Relaxed structures: Ti2Si3C5

The amount of N in Ti2Si3C5 was varied, by putting it in place of one C atom (site 3 of 5) in cells of 30 and 10 atoms. In each cell the atoms and the lattice relaxed.

Ti2Si3C5 (R3m), relaxed in PBEsol (VASP):
{"group": "R3m", "cell": {"a": 3.162, "c": 39.248}, "sites": [["C", "3a", 0, 0, 0.1331], ["C", "3a", 0, 0, 0.3949], ["C", "3a", 0, 0, 0.6018], ["C", "3a", 0, 0, 0.8716], ["C", "3a", 0, 0, 0.9986], ["Si", "3a", 0, 0, 0.3474], ["Si", "3a", 0, 0, 0.5528], ["Si", "3a", 0, 0, 0.95], ["Ti", "3a", 0, 0, 0.0812], ["Ti", "3a", 0, 0, 0.8187]]}

Ti2Si3C5 (R3m), relaxed in SCAN (VASP):
{"group": "R3m", "cell": {"a": 3.167, "c": 39.32}, "sites": [["C", "3a", 0, 0, 0.133], ["C", "3a", 0, 0, 0.3946], ["C", "3a", 0, 0, 0.6018], ["C", "3a", 0, 0, 0.8718], ["C", "3a", 0, 0, 0.9986], ["Si", "3a", 0, 0, 0.3474], ["Si", "3a", 0, 0, 0.5529], ["Si", "3a", 0, 0, 0.9501], ["Ti", "3a", 0, 0, 0.0809], ["Ti", "3a", 0, 0, 0.8188]]}

N substituting for C (site 3 of 5) in Ti2Si3C5 (R3m), 6.67% N, spin-polarized, relaxed in PBEsol (VASP):
30
Lattice="2.7247 -4.7188 0.0018 -5.4494 0 -0.0037 1.8076 0 -13.1375" pbc="T T T"
Si -1.826 -3.143 -12.58
Si 0.898 -1.576 -12.578
Si -1.831 0 -12.58
C -1.827 -3.142 -10.737
C 0.898 -1.577 -10.736
C -1.833 0 -10.738
Ti 1.805 -3.148 -9.924
Ti -0.92 -1.571 -9.926
Ti -3.647 0 -9.928
C 1.819 -3.138 -7.891
C -0.906 -1.58 -7.893
C -3.643 0 -7.895
Ti 0.004 -3.156 -7.153
Ti -2.721 -1.563 -7.155
Ti -0.013 0 -7.153
C 0.005 -3.153 -5.007
C -2.719 -1.565 -5.008
C -0.008 0 -5.007
Si -1.816 -3.146 -4.502
Si 0.909 -1.573 -4.5
Si -1.816 0 -4.55
C -1.817 -3.146 -2.566
C 0.908 -1.573 -2.564
N -1.817 0 -2.545
Si -0.004 -3.14 -1.958
Si -2.729 -1.579 -1.96
Si 0.006 0 -1.958
C 0.004 -3.157 -0.085
C -2.72 -1.561 -0.086
C -0.015 0 -0.084

N substituting for C (site 3 of 5) in Ti2Si3C5 (R3m), 6.67% N, spin-polarized, relaxed in SCAN (VASP):
30
Lattice="2.728 -4.7248 0.0021 -5.456 0 -0.0043 1.8083 0 -13.17" pbc="T T T"
Si -1.832 -3.148 -12.611
Si 0.896 -1.576 -12.609
Si -1.836 0 -12.612
C -1.835 -3.148 -10.777
C 0.893 -1.576 -10.775
C -1.841 0 -10.779
Ti 1.8 -3.151 -9.964
Ti -0.928 -1.574 -9.966
Ti -3.656 0 -9.965
C 1.828 -3.135 -7.926
C -0.9 -1.59 -7.928
C -3.654 0 -7.924
Ti 0.013 -3.168 -7.171
Ti -2.715 -1.557 -7.173
Ti -0.023 0 -7.17
C 0.007 -3.156 -5.008
C -2.721 -1.569 -5.01
C -0.005 0 -5.006
Si -1.816 0 -4.564
Si -1.816 -3.15 -4.5
Si 0.912 -1.575 -4.498
C -1.819 -3.15 -2.565
C 0.909 -1.575 -2.563
N -1.819 0 -2.536
Si -0.005 -3.143 -1.953
Si -2.733 -1.581 -1.955
Si 0.007 0 -1.953
C 0.003 -3.161 -0.083
C -2.725 -1.564 -0.085
C -0.016 0 -0.084

N substituting for C (site 3 of 5) in Ti2Si3C5 (R3m), 20% N, relaxed in PBEsol (VASP):
10
Lattice="-2.7212 -1.5711 0 2.7212 -1.5711 0 0.9071 1.5711 13.0032" pbc="T T T"
Si -0.907 -1.571 0.543
C -0.907 -1.571 2.358
Ti 0 0 3.201
C 0 0 5.212
Ti 0.907 -1.571 5.948
C 0.907 -1.571 8.188
Si 1.814 0 8.444
N 1.814 0 10.48
Si 0.907 -1.571 11.029
C 0.907 -1.571 12.863

N substituting for C (site 3 of 5) in Ti2Si3C5 (R3m), 20% N, relaxed in SCAN (VASP) (doubtful: this method may have relaxed the cell to another structure than the given one):
10
Lattice="-2.6999 -1.5588 0 2.6999 -1.5588 0 0.9 1.5588 13.7606" pbc="T T T"
C 0 0 0.024
Si -0.9 -1.559 0.678
C -0.9 -1.559 2.513
Ti 0 0 3.356
C 0 0 5.384
Ti 0.9 -1.559 6.176
C 0.9 -1.559 8.496
Si 1.8 0 8.487
N 1.8 0 11.447
Si 0.9 -1.559 11.921
